Al4BSbAs4 (Imm2)

Al4BSbAs4 was derived from Al4BSb5 (Imm2; itself made from GaAl4Sb5 by substitution) by replacing 80% of the Sb by As in an ordered pattern.

Method
VASP relaxed the cell in PBEsol, with PBE PAW potentials (B, Al, As, Sb), a 520 eV cutoff, Gaussian smearing of 0.02 eV. That geometry also served for the hybrid PBE0@PBE (GPAW). A copy was also relaxed with the machine-learned potential SevenNet-0.

Computing times, on virtual CPUs of a shared server
Method | k-points | One run
PBEsol (VASP) | 6×6×6 | not given
r2SCAN (VASP) | 6×6×6 | not given
PBE0@PBE (GPAW) | 3×3×3 | 5.1 min on 2 CPUs
SevenNet-0 | n/a | under 1 s on 1 CPU
One run is the wall time to compute the 10-atom cell from scratch, at fixed geometry with those k-points, plus any analysis of its bands, orbitals and charges, which differs between methods.

The PBE0@PBE k-mesh misses a band edge, which was reached by a step of 0.32 eV along the PBEsol bands.

Structure
The crystal is orthorhombic (Imm2). Its primitive cell in extended XYZ format, in Å:
10
Lattice="-3.94 0 0 0 0 -5.6469 1.97 -9.8545 -2.8234" pbc="T T T"
B 0 0 -0.192
Al 0 -7.879 -5.614
Al -1.97 -6.04 -2.761
Al 0 -3.815 -5.585
Al -1.97 -1.975 -2.791
Sb -1.97 0 -4.566
As -1.97 -8.091 -4.156
As 0 -5.843 -6.971
As -1.97 -4.012 -4.148
As 0 -1.764 -1.332

Stability
At 0 K, SevenNet-0 finds no imaginary vibration in a supercell of 80 atoms. Its PBEsol energy of mixing from Al4BSb5 and Al4BAs5 in the Imm2 structure is −27 meV/atom.

Properties
Property | Method and value
Band gap (eV) | PBEsol gives 0.93, PBE0@PBE gives 2.30
Formation energy (eV/atom) | PBEsol gives −0.220, SevenNet-0 gives −0.261
Volume per atom (Å³) | PBEsol gives 21.93, SevenNet-0 gives 22.27
Bulk modulus (GPa) | SevenNet-0 gives 69
Harmonic-mean electron mass (m_e) | PBEsol gives 0.332
Harmonic-mean hole mass (m_e) | PBEsol gives 0.22

In PBEsol the gap is indirect; the valence edge is mainly As p and Sb p; the conduction edge is mainly Al p and As s.